Relaxed structures: Ta2Nb4CN5

Films of Ta2Nb4CN5 with (100) faces were cut to different thicknesses. Each has the bulk's composition, and bare surfaces. Indices refer to the conventional cell of the ordered crystal (C2/m). The in-plane lattice was held at the bulk's, and all atoms relaxed.

Ta2Nb4CN5 (C2/m), relaxed in r2SCAN+SOC:
{"group": "C2/m", "cell": {"a": 12.231, "b": 2.986, "c": 7.583, "beta": 112.02}, "sites": [["C", "2d", 0, 0.5, 0.5], ["N", "2a", 0, 0, 0], ["N", "4i", 0.1674, 0.5, 0.3345], ["N", "4i", 0.1675, 0, 0.8339], ["Nb", "4i", 0.0283, 0.5, 0.8059], ["Nb", "4i", 0.1937, 0, 0.1386], ["Ta", "4i", 0.1374, 0, 0.5302]]}

The (100) surface of Ta2Nb4CN5 (C2/m), 5.6 Å film, relaxed in r2SCAN:
12
Lattice="7.5838 0 0 0 2.9868 0 0 0 17.3625" pbc="T T F"
N 4.195 0 6.64
Nb 2.526 1.493 6.694
N 0.255 1.493 6.819
Ta 5.786 1.493 7.178
Nb 0.616 0 8.357
C 6.046 0 8.681
N 2.254 1.493 8.681
Nb 3.891 0 9.006
Ta 6.305 1.493 10.184
N 4.252 1.493 10.543
N 0.313 0 10.722
Nb 1.982 1.493 10.668

The (100) surface of Ta2Nb4CN5 (C2/m), 5.6 Å film, relaxed in PBEsol:
12
Lattice="7.5246 0 0 0 2.9762 0 0 0 17.3625" pbc="T T F"
N 4.16 0 6.648
Nb 2.524 1.488 6.706
N 0.281 1.488 6.824
Ta 5.752 1.488 7.176
Nb 0.619 0 8.366
C 5.998 0 8.681
N 2.236 1.488 8.681
Nb 3.853 0 8.996
Ta 6.245 1.488 10.187
N 4.191 1.488 10.538
N 0.312 0 10.715
Nb 1.949 1.488 10.656

The (100) surface of Ta2Nb4CN5 (C2/m), 5.6 Å film, relaxed in r2SCAN+SOC:
12
Lattice="7.5831 0 0 0 2.986 0 0 0 17.3625" pbc="T T F"
N 4.196 0 6.641
Nb 2.527 1.493 6.694
N 0.255 1.493 6.819
Ta 5.787 1.493 7.178
Nb 0.616 0 8.358
C 6.045 0 8.681
N 2.254 1.493 8.681
Nb 3.891 0 9.005
Ta 6.303 1.493 10.184
N 4.252 1.493 10.543
N 0.311 0 10.722
Nb 1.981 1.493 10.668

The (100) surface of Ta2Nb4CN5 (C2/m), 11.3 Å film, relaxed in r2SCAN:
24
Lattice="7.5838 0 0 0 2.9868 0 0 0 22.9921" pbc="T T F"
N 4.187 0 6.636
Nb 2.545 1.493 6.667
N 0.241 1.493 6.79
Ta 5.766 1.493 7.181
Nb 0.592 0 8.286
C 6.024 0 8.683
N 2.229 1.493 8.677
Nb 3.821 0 8.948
Ta 6.422 1.493 10.238
N 0.465 0 10.561
N 4.255 1.493 10.567
Nb 2.068 1.493 10.862
Nb 4.693 0 12.13
N 2.506 0 12.425
N 6.296 1.493 12.431
Ta 0.339 0 12.754
Nb 2.94 1.493 14.044
N 4.532 0 14.315
C 0.737 1.493 14.309
Nb 6.17 1.493 14.706
Ta 0.995 0 15.811
N 6.52 0 16.202
Nb 4.216 0 16.325
N 2.575 1.493 16.356

The (100) surface of Ta2Nb4CN5 (C2/m), 11.3 Å film, relaxed in PBEsol:
24
Lattice="7.5246 0 0 0 2.9762 0 0 0 22.9921" pbc="T T F"
N 4.174 0 6.66
Nb 2.565 1.488 6.711
N 0.295 1.488 6.813
Ta 5.753 1.488 7.189
Nb 0.615 0 8.317
C 6.001 0 8.699
N 2.233 1.488 8.712
Nb 3.809 0 8.962
Ta 6.384 1.488 10.244
N 0.474 0 10.567
N 4.229 1.488 10.567
Nb 2.062 1.488 10.87
Nb 4.647 0 12.123
N 2.48 0 12.425
N 6.234 1.488 12.425
Ta 0.325 0 12.748
Nb 2.899 1.488 14.03
N 4.475 0 14.28
C 0.708 1.488 14.293
Nb 6.093 1.488 14.675
Ta 0.955 0 15.803
N 6.413 0 16.179
Nb 4.143 0 16.281
N 2.534 1.488 16.332

The (100) surface of Ta2Nb4CN5 (C2/m), 11.3 Å film, relaxed in r2SCAN+SOC:
24
Lattice="7.5831 0 0 0 2.986 0 0 0 22.9921" pbc="T T F"
N 4.187 0 6.638
Nb 2.542 1.493 6.665
N 0.241 1.493 6.79
Ta 5.765 1.493 7.182
Nb 0.592 0 8.287
C 6.025 0 8.684
N 2.23 1.493 8.677
Nb 3.823 0 8.947
Ta 6.422 1.493 10.238
N 0.465 0 10.562
N 4.255 1.493 10.567
Nb 2.068 1.493 10.861
Nb 4.692 0 12.131
N 2.505 0 12.426
N 6.296 1.493 12.43
Ta 0.339 0 12.754
Nb 2.938 1.493 14.045
N 4.531 0 14.315
C 0.736 1.493 14.308
Nb 6.169 1.493 14.705
Ta 0.995 0 15.81
N 6.52 0 16.202
Nb 4.218 0 16.327
N 2.574 1.493 16.354

The (100) surface of Ta2Nb4CN5 (C2/m), 16.9 Å film, relaxed in r2SCAN:
36
Lattice="7.5838 0 0 0 2.9868 0 0 0 28.6216" pbc="T T F"
N 4.159 0 6.617
Nb 2.509 1.493 6.637
N 0.223 1.493 6.768
Ta 5.746 1.493 7.16
Nb 0.579 0 8.268
N 2.222 1.493 8.649
C 6.012 0 8.662
Nb 3.811 0 8.926
Ta 6.405 1.493 10.219
N 0.444 0 10.542
N 4.24 1.493 10.536
Nb 2.046 1.493 10.831
Nb 4.665 0 12.11
N 2.479 0 12.404
N 6.272 1.493 12.414
Ta 0.319 0 12.745
Nb 2.9 1.493 13.992
N 4.508 0 14.311
C 0.716 1.493 14.311
Nb 6.115 1.493 14.629
Ta 1.112 0 15.877
N 6.536 0 16.217
N 2.743 1.493 16.208
Nb 4.35 0 16.512
Nb 6.969 1.493 17.79
N 0.987 0 18.08
N 4.775 1.493 18.085
Ta 2.61 1.493 18.403
Nb 5.204 0 19.696
C 3.003 0 19.96
N 6.793 1.493 19.973
Nb 0.853 0 20.354
Ta 3.269 1.493 21.462
N 1.208 1.493 21.854
N 4.856 0 22.004
Nb 6.506 1.493 21.985

The (100) surface of Ta2Nb4CN5 (C2/m), 16.9 Å film, relaxed in PBEsol:
36
Lattice="7.5246 0 0 0 2.9762 0 0 0 28.6216" pbc="T T F"
N 4.166 0 6.662
Nb 2.549 1.488 6.701
N 0.293 1.488 6.809
Ta 5.751 1.488 7.188
Nb 0.619 0 8.317
C 6.005 0 8.698
N 2.244 1.488 8.704
Nb 3.816 0 8.963
Ta 6.386 1.488 10.244
N 0.472 0 10.565
N 4.233 1.488 10.561
Nb 2.057 1.488 10.86
Nb 4.643 0 12.123
N 2.475 0 12.423
N 6.231 1.488 12.429
Ta 0.321 0 12.755
Nb 2.884 1.488 13.994
N 4.472 0 14.311
C 0.71 1.488 14.311
Nb 6.061 1.488 14.628
Ta 1.099 0 15.866
N 6.47 0 16.199
N 2.714 1.488 16.193
Nb 4.302 0 16.498
Nb 6.887 1.488 17.762
N 0.948 0 18.057
N 4.712 1.488 18.06
Ta 2.559 1.488 18.377
Nb 5.128 0 19.659
C 2.94 0 19.924
N 6.701 1.488 19.918
Nb 0.801 0 20.305
Ta 3.194 1.488 21.434
N 1.127 1.488 21.812
Nb 6.396 1.488 21.921
N 4.779 0 21.96

The (100) surface of Ta2Nb4CN5 (C2/m), 16.9 Å film, relaxed in r2SCAN+SOC:
36
Lattice="7.5831 0 0 0 2.986 0 0 0 28.6216" pbc="T T F"
N 4.159 0 6.619
Nb 2.507 1.493 6.636
N 0.222 1.493 6.768
Ta 5.745 1.493 7.161
Nb 0.578 0 8.269
N 2.221 1.493 8.649
C 6.011 0 8.663
Nb 3.81 0 8.926
Ta 6.403 1.493 10.218
N 0.442 0 10.542
N 4.238 1.493 10.536
Nb 2.045 1.493 10.831
Nb 4.664 0 12.11
N 2.479 0 12.405
N 6.272 1.493 12.413
Ta 0.319 0 12.746
Nb 2.9 1.493 13.993
N 4.507 0 14.311
C 0.716 1.493 14.311
Nb 6.114 1.493 14.629
Ta 1.113 0 15.876
N 6.536 0 16.217
N 2.743 1.493 16.209
Nb 4.35 0 16.512
Nb 6.97 1.493 17.79
N 0.989 0 18.079
N 4.776 1.493 18.085
Ta 2.611 1.493 18.403
Nb 5.204 0 19.696
C 3.004 0 19.959
N 6.794 1.493 19.973
Nb 0.854 0 20.353
Ta 3.269 1.493 21.461
N 1.209 1.493 21.853
N 4.855 0 22.003
Nb 6.507 1.493 21.986
